Relaxed structures: InSb

In InSb, one In atom in 18 was replaced by Zn or Ge. All runs used one cell of 36 atoms, in which the atoms and the lattice relaxed.

Zn substituting for In in InSb (P3m1), 1 in 18, relaxed in PBEsol (VASP):
{"group": "R3m", "cell": {"a": 13.718, "c": 22.569}, "sites": [["In", "3a", 0, 0, 0.0552], ["In", "3a", 0, 0, 0.3892], ["In", "9b", 0.2176, 0.1088, 0.5563], ["In", "9b", 0.222, 0.4441, 0.8886], ["In", "9b", 0.2222, 0.4444, 0.553], ["In", "18c", 0.0041, 0.3353, 0.3895], ["Sb", "3a", 0, 0, 0.2641], ["Sb", "3a", 0, 0, 0.6051], ["Sb", "3a", 0, 0, 0.9305], ["Sb", "9b", 0.2091, 0.1045, 0.7616], ["Sb", "9b", 0.2219, 0.4438, 0.7637], ["Sb", "9b", 0.2221, 0.4442, 0.0978], ["Sb", "18c", 0.0002, 0.3341, 0.2641], ["Zn", "3a", 0, 0, 0.722]]}

Ge substituting for In in InSb (P3m1), 1 in 18, relaxed in PBEsol (VASP):
{"group": "R3m", "cell": {"a": 13.826, "c": 22.525}, "sites": [["Ge", "3a", 0, 0, 0.7234], ["In", "3a", 0, 0, 0.0554], ["In", "3a", 0, 0, 0.3896], ["In", "9b", 0.2205, 0.1102, 0.887], ["In", "9b", 0.2215, 0.1107, 0.2225], ["In", "9b", 0.2221, 0.4442, 0.2249], ["In", "18c", 0, 0.3322, 0.0555], ["Sb", "3a", 0, 0, 0.2644], ["Sb", "3a", 0, 0, 0.6024], ["Sb", "3a", 0, 0, 0.93], ["Sb", "9b", 0.2164, 0.1082, 0.7605], ["Sb", "9b", 0.2211, 0.1106, 0.432], ["Sb", "9b", 0.2215, 0.1107, 0.0973], ["Sb", "18c", 0.0002, 0.3318, 0.9299]]}
